Relaxed structures: Al4Sb3P

A uniaxial stress strained Al4Sb3P along [111]. Positive strain is tensile. Indices refer to the conventional cell of the ordered crystal (P-43m). The atoms and the rest of the lattice relaxed, so that the only stress is the imposed one.

Al4Sb3P (P-43m), +1% uniaxial strain along [111], relaxed in PBEsol (VASP):
{"group": "R3m", "cell": {"a": 8.451, "c": 10.476}, "sites": [["Al", "3a", 0, 0, 0.5159], ["Al", "9b", 0.0194, 0.5097, 0.4955], ["P", "3a", 0, 0, 0.75], ["Sb", "9b", 0.1669, 0.3338, 0.0825]]}

Al4Sb3P (P-43m), +2% uniaxial strain along [111], relaxed in PBEsol (VASP):
{"group": "R3m", "cell": {"a": 8.433, "c": 10.58}, "sites": [["Al", "3a", 0, 0, 0.0168], ["Al", "9b", 0.0191, 0.5096, 0.996], ["P", "3a", 0, 0, 0.2499], ["Sb", "9b", 0.1671, 0.3342, 0.5818]]}

Al4Sb3P (P-43m), +3% uniaxial strain along [111], relaxed in PBEsol (VASP):
{"group": "R3m", "cell": {"a": 8.416, "c": 10.684}, "sites": [["Al", "3a", 0, 0, 0.5176], ["Al", "9b", 0.0188, 0.5094, 0.4964], ["P", "3a", 0, 0, 0.7499], ["Sb", "9b", 0.1673, 0.3346, 0.0812]]}

Al4Sb3P (P-43m), +3% uniaxial strain along [111], other dimensions held, relaxed in PBEsol (VASP):
{"group": "R3m", "cell": {"a": 8.469, "c": 10.684}, "sites": [["Al", "3a", 0, 0, 0.0169], ["Al", "9b", 0.0189, 0.5094, 0.9962], ["P", "3a", 0, 0, 0.2499], ["Sb", "9b", 0.1671, 0.3343, 0.5816]]}
